Crystal record: Mo4Ag (I4/mmm)

Mo4Ag was built from W4Ag (I4/mmm; itself made from W by substitution) by replacing W by Mo.

Structure relaxed by PBEsol in the program VASP. Relaxed separately: the machine-learned potential SevenNet-l3i5.

Computing times, on virtual CPUs of a shared server
Method | k-points | One run
PBEsol (VASP) | 11×11×11 | 2.2 min on 1 CPU
SevenNet-l3i5 | n/a | under 1 s on 1 CPU
One run is the wall time to compute the 5-atom cell from scratch, at fixed geometry with those k-points, plus any analysis of its bands, orbitals and charges, which differs between methods.

The density of states is a broadened average over interpolated bands, and can be 20% or more from the value at the Fermi level itself.

The crystal is tetragonal (I4/mmm). Its primitive cell in JSON:
{"lattice_angstrom": [[0.0, -3.1637, 0.0], [-3.1637, 0.0, 0.0], [-1.5819, -1.5819, -7.8694]], "species": ["Ag", "Mo", "Mo", "Mo", "Mo"], "fractional": [[0.0, 0.0, 0.0], [0.6099, 0.6099, 0.7802], [0.1983, 0.1983, 0.6035], [0.8017, 0.8017, 0.3965], [0.3901, 0.3901, 0.2198]]}

Property | PBEsol | SevenNet-l3i5
Formation energy (eV/atom) | 0.333 | 0.261
Volume per atom (Å³) | 15.75 | 17.24
Bulk modulus (GPa) | n/a | 148
Density of states at E_F (states/eV per atom) | 0.92 | n/a

It has no band gap in PBEsol, and the states at the Fermi level are mainly Mo d.

At 0 K, SevenNet-l3i5 finds no imaginary vibration in a supercell of 80 atoms. In PBEsol it is unstable against its elements.